Relaxed structures: Hf2N

A uniaxial stress strained Hf2N along [110]. Positive strain is tensile. The atoms and the rest of the lattice relaxed, so that the only stress is the imposed one.

Hf2N (I41/amd), +0.8% uniaxial strain along [110], relaxed in r2SCAN (VASP):
{"group": "Fddd", "origin": 2, "cell": {"a": 6.264, "b": 6.337, "c": 9.354}, "sites": [["Hf", "16g", 0.125, 0.125, 0.361], ["N", "8a", 0.125, 0.125, 0.125]]}

Hf2N (I41/amd), +0.8% uniaxial strain along [110], relaxed in PBEsol (VASP):
{"group": "Fddd", "origin": 2, "cell": {"a": 6.238, "b": 6.312, "c": 9.282}, "sites": [["Hf", "16g", 0.125, 0.125, 0.3609], ["N", "8a", 0.125, 0.125, 0.125]]}

Hf2N (I41/amd), +1.6% uniaxial strain along [110], relaxed in r2SCAN (VASP):
{"group": "Fddd", "origin": 2, "cell": {"a": 6.242, "b": 6.387, "c": 9.339}, "sites": [["Hf", "16g", 0.125, 0.125, 0.3611], ["N", "8a", 0.125, 0.125, 0.125]]}

Hf2N (I41/amd), +1.6% uniaxial strain along [110], relaxed in PBEsol (VASP):
{"group": "Fddd", "origin": 2, "cell": {"a": 6.214, "b": 6.362, "c": 9.269}, "sites": [["Hf", "16g", 0.125, 0.125, 0.3611], ["N", "8a", 0.125, 0.125, 0.125]]}

Hf2N (I41/amd), +2.4% uniaxial strain along [110], relaxed in r2SCAN (VASP):
{"group": "Fddd", "origin": 2, "cell": {"a": 6.222, "b": 6.438, "c": 9.324}, "sites": [["Hf", "16g", 0.125, 0.125, 0.3612], ["N", "8a", 0.125, 0.125, 0.125]]}

Hf2N (I41/amd), +2.4% uniaxial strain along [110], relaxed in PBEsol (VASP):
{"group": "Fddd", "origin": 2, "cell": {"a": 6.192, "b": 6.412, "c": 9.256}, "sites": [["Hf", "16g", 0.125, 0.125, 0.3612], ["N", "8a", 0.125, 0.125, 0.125]]}

Hf2N (I41/amd), +2.4% uniaxial strain along [110], other dimensions held, relaxed in r2SCAN (VASP):
{"group": "Fddd", "origin": 2, "cell": {"a": 6.287, "b": 6.438, "c": 9.369}, "sites": [["Hf", "16g", 0.125, 0.125, 0.3607], ["N", "8a", 0.125, 0.125, 0.125]]}

Hf2N (I41/amd), +2.4% uniaxial strain along [110], other dimensions held, relaxed in PBEsol (VASP):
{"group": "Fddd", "origin": 2, "cell": {"a": 6.262, "b": 6.412, "c": 9.296}, "sites": [["Hf", "16g", 0.125, 0.125, 0.3607], ["N", "8a", 0.125, 0.125, 0.125]]}
